Relaxed structures: BaCu2Al

The outermost plane of Ba on both faces of a (11-20) film of BaCu2Al was replaced by Ca, Sr or La. The film has 24 atoms in its cell. They relaxed, at the in-plane lattice that an earlier step gave it.

A (11-20) film of BaCu2Al, about 13 Å thick (on the ordered crystal's own axes), relaxed in PBEsol:
24
Lattice="6.1371 0 0 -2.9786 6.7799 0 0 0 23.6888" pbc="T T F"
Ba -1.489 3.39 6.115
Al 3.069 0 6.538
Cu 1.853 2.171 6.614
Cu 1.305 4.609 6.614
Ba 0 0 8.461
Cu 2.917 1.266 8.68
Al 1.579 3.39 8.687
Cu 0.242 5.514 8.68
Ba -1.489 3.39 10.735
Al 3.069 0 10.796
Cu 1.793 2.122 10.788
Cu 1.365 4.658 10.788
Cu 2.855 1.268 12.901
Al 1.579 3.39 12.892
Cu 0.304 5.512 12.901
Ba 0 0 12.953
Al 3.069 0 15.002
Cu 1.731 2.124 15.008
Cu 1.428 4.656 15.008
Ba -1.489 3.39 15.228
Cu 2.795 1.219 17.074
Cu 0.364 5.561 17.074
Al 1.579 3.39 17.151
Ba 0 0 17.573

A (11-20) film of BaCu2Al, about 13 Å thick (on the ordered crystal's own axes), with Ca for the outermost Ba, relaxed in PBEsol:
24
Lattice="6.1371 0 0 -2.9786 6.7799 0 0 0 24.4593" pbc="T T F"
Al 3.069 0 6.945
Cu 1.92 2.202 7.016
Cu 1.238 4.578 7.016
Ca -1.489 3.39 7.064
Ba 0 0 8.85
Cu 2.974 1.293 9.065
Al 1.579 3.39 9.08
Cu 0.185 5.487 9.065
Al 3.069 0 11.167
Cu 1.798 2.126 11.175
Ba -1.489 3.39 11.175
Cu 1.36 4.654 11.175
Ba 0 0 13.285
Cu 2.85 1.264 13.284
Al 1.579 3.39 13.293
Cu 0.309 5.516 13.284
Al 3.069 0 15.38
Cu 1.674 2.097 15.395
Cu 1.484 4.683 15.395
Ba -1.489 3.39 15.61
Ca 0 0 17.395
Cu 2.727 1.188 17.443
Cu 0.431 5.592 17.443
Al 1.579 3.39 17.514

A (11-20) film of BaCu2Al, about 13 Å thick (on the ordered crystal's own axes), with Sr for the outermost Ba, relaxed in PBEsol:
24
Lattice="6.1371 0 0 -2.9786 6.7799 0 0 0 24.4593" pbc="T T F"
Sr -1.489 3.39 6.785
Al 3.069 0 6.925
Cu 1.856 2.176 7.004
Cu 1.302 4.604 7.004
Ba 0 0 8.856
Cu 2.939 1.277 9.06
Al 1.579 3.39 9.071
Cu 0.22 5.503 9.06
Ba -1.489 3.39 11.145
Al 3.069 0 11.173
Cu 1.798 2.126 11.173
Cu 1.361 4.654 11.173
Ba 0 0 13.314
Cu 2.85 1.264 13.286
Al 1.579 3.39 13.286
Cu 0.308 5.516 13.286
Al 3.069 0 15.389
Cu 1.709 2.113 15.4
Cu 1.449 4.667 15.4
Ba -1.489 3.39 15.603
Cu 2.791 1.214 17.455
Al 1.579 3.39 17.534
Cu 0.367 5.566 17.455
Sr 0 0 17.674

A (11-20) film of BaCu2Al, about 13 Å thick (on the ordered crystal's own axes), with La for the outermost Ba, relaxed in PBEsol:
24
Lattice="6.1371 0 0 -2.9786 6.7799 0 0 0 24.4593" pbc="T T F"
Al 3.069 0 6.938
Cu 1.874 2.191 6.984
Cu 1.285 4.589 6.984
La -1.489 3.39 7.122
Ba 0 0 8.865
Cu 3.036 1.334 9.048
Cu 0.122 5.446 9.048
Al 1.579 3.39 9.071
Al 3.069 0 11.136
Cu 1.814 2.139 11.176
Ba -1.489 3.39 11.222
Cu 1.345 4.641 11.176
Ba 0 0 13.238
Cu 2.834 1.251 13.283
Al 1.579 3.39 13.324
Cu 0.324 5.529 13.283
Al 3.069 0 15.388
Cu 1.612 2.056 15.412
Cu 1.547 4.724 15.412
Ba -1.489 3.39 15.594
La 0 0 17.337
Cu 2.774 1.199 17.476
Al 1.579 3.39 17.522
Cu 0.385 5.581 17.476
